Computed properties of Ir3AgCu4 (Pmm2)

Ir3AgCu4 was built from Ni3AgCu4 (Pmm2; itself made from Cu by substitution) by replacing Ni by Pt, then replacing Pt by Ir.

We optimised the atoms and lattice with plane-wave PBEsol in our DFT code, keeping the symmetry. We then ran the hybrid HSE06 (our DFT code) on the result. For comparison we relaxed it with the machine-learned potential SevenNet-l3i5.

Computing times, on virtual CPUs of a shared AMD EPYC server
Method | k-points | One run
PBEsol (our DFT code) | 14×5×7 | 86 s on 1 CPU
r2SCAN (VASP) | 14×5×7 | not given
HSE06 (our DFT code) | 11×4×6 | 77 s on 6 CPUs
SevenNet-l3i5 | n/a | under 1 s on 1 CPU
One run is the wall time to compute the 8-atom cell from scratch, at fixed geometry with those k-points, plus any analysis of its bands, orbitals and charges, which differs between methods.

HSE06 tends to make a metal's bands too wide and its moments too large, so a GGA is often nearer to measurement. The density of states is a broadened average over interpolated bands, and can be 20% or more from the value at the Fermi level itself.

The crystal is orthorhombic (Pmm2). Its primitive cell in extended XYZ format, in Å:
8
Lattice="0 2.6721 0 7.5466 0 0 0 0 -5.247" pbc="T T T"
Ir 0 0 -0.075
Ir 5.734 1.336 -1.355
Ir 1.813 1.336 -1.355
Cu 1.84 1.336 -3.896
Cu 3.773 0 -2.535
Cu 5.706 1.336 -3.896
Cu 0 0 -2.747
Ag 3.773 0 -5.128

At 0 K, SevenNet-l3i5 finds no imaginary vibration in a supercell of 64 atoms. In PBEsol it is unstable against its elements.

Property | PBEsol | HSE06 | SevenNet-l3i5
Formation energy (eV/atom) | 0.185 | n/a | 0.204
Volume per atom (Å³) | 13.23 | n/a | 13.86
Bulk modulus (GPa) | n/a | n/a | 187
Density of states at E_F (states/eV per atom) | 0.90 | 0.46 | n/a

It has no band gap in PBEsol, and the states at the Fermi level are mainly Ir d. It has none in HSE06 either.